Relaxed structures: ScZrRu2

One point defect at a time was put into ScZrRu2: Ru-on-Sc antisite; Ru vacancy; Zr-on-Ru antisite. The perfect cell has 32 atoms. Its lattice was held, and the atoms relaxed.

A neutral Ru-on-Sc antisite in ScZrRu2 (Fm-3m), 32-atom cell, relaxed in r2SCAN (VASP):
{"group": "Fm-3m", "cell": {"a": 12.908}, "sites": [["Ru", "4a", 0, 0, 0], ["Ru", "32f", 0.1227, 0.1227, 0.1227], ["Ru", "32f", 0.1259, 0.1259, 0.3741], ["Sc", "4b", 0, 0, 0.5], ["Sc", "24d", 0, 0.25, 0.25], ["Zr", "8c", 0.25, 0.25, 0.25], ["Zr", "24e", 0, 0, 0.2484]]}

A neutral Ru-on-Sc antisite in ScZrRu2 (Fm-3m), 32-atom cell, relaxed in PBEsol (GPAW):
{"group": "Fm-3m", "cell": {"a": 12.784}, "sites": [["Ru", "4a", 0, 0, 0], ["Ru", "32f", 0.1231, 0.1231, 0.1231], ["Ru", "32f", 0.1259, 0.1259, 0.3741], ["Sc", "4b", 0, 0, 0.5], ["Sc", "24d", 0, 0.25, 0.25], ["Zr", "8c", 0.25, 0.25, 0.25], ["Zr", "24e", 0, 0, 0.2482]]}

A neutral Ru vacancy in ScZrRu2 (Fm-3m), 32-atom cell, relaxed in r2SCAN (VASP):
{"group": "F-43m", "cell": {"a": 12.908}, "sites": [["Ru", "4b", 0, 0, 0.5], ["Ru", "4c", 0.25, 0.25, 0.25], ["Ru", "4d", 0.25, 0.25, 0.75], ["Ru", "24f", 0, 0, 0.2506], ["Ru", "24g", 0.0001, 0.25, 0.25], ["Sc", "16e", 0.1238, 0.1238, 0.1238], ["Sc", "16e", 0.1253, 0.1253, 0.6253], ["Zr", "16e", 0.1248, 0.1248, 0.8752], ["Zr", "16e", 0.1255, 0.1255, 0.3745]]}

A neutral Ru vacancy in ScZrRu2 (Fm-3m), 32-atom cell, relaxed in PBEsol (GPAW):
{"group": "F-43m", "cell": {"a": 12.784}, "sites": [["Ru", "4b", 0, 0, 0.5], ["Ru", "4c", 0.25, 0.25, 0.25], ["Ru", "4d", 0.25, 0.25, 0.75], ["Ru", "24f", 0, 0, 0.2508], ["Ru", "24g", 0.0001, 0.25, 0.25], ["Sc", "16e", 0.1236, 0.1236, 0.1236], ["Sc", "16e", 0.1253, 0.1253, 0.6253], ["Zr", "16e", 0.1246, 0.1246, 0.8754], ["Zr", "16e", 0.1255, 0.1255, 0.3745]]}

A neutral Zr-on-Ru antisite in ScZrRu2 (Fm-3m), 32-atom cell, relaxed in r2SCAN (VASP):
{"group": "F-43m", "cell": {"a": 12.908}, "sites": [["Ru", "4b", 0, 0, 0.5], ["Ru", "4c", 0.25, 0.25, 0.25], ["Ru", "4d", 0.25, 0.25, 0.75], ["Ru", "24f", 0, 0, 0.2439], ["Ru", "24g", 0, 0.25, 0.75], ["Sc", "16e", 0.1233, 0.1233, 0.6233], ["Sc", "16e", 0.1304, 0.1304, 0.1304], ["Zr", "4a", 0, 0, 0], ["Zr", "16e", 0.1241, 0.1241, 0.3759], ["Zr", "16e", 0.1303, 0.1303, 0.8697]]}

A neutral Zr-on-Ru antisite in ScZrRu2 (Fm-3m), 32-atom cell, relaxed in PBEsol (GPAW):
{"group": "F-43m", "cell": {"a": 12.784}, "sites": [["Ru", "4b", 0, 0, 0.5], ["Ru", "4c", 0.25, 0.25, 0.25], ["Ru", "4d", 0.25, 0.25, 0.75], ["Ru", "24f", 0, 0, 0.2448], ["Ru", "24g", 0.0001, 0.25, 0.75], ["Sc", "16e", 0.1234, 0.1234, 0.6234], ["Sc", "16e", 0.1301, 0.1301, 0.1301], ["Zr", "4a", 0, 0, 0], ["Zr", "16e", 0.1241, 0.1241, 0.3759], ["Zr", "16e", 0.1298, 0.1298, 0.8702]]}
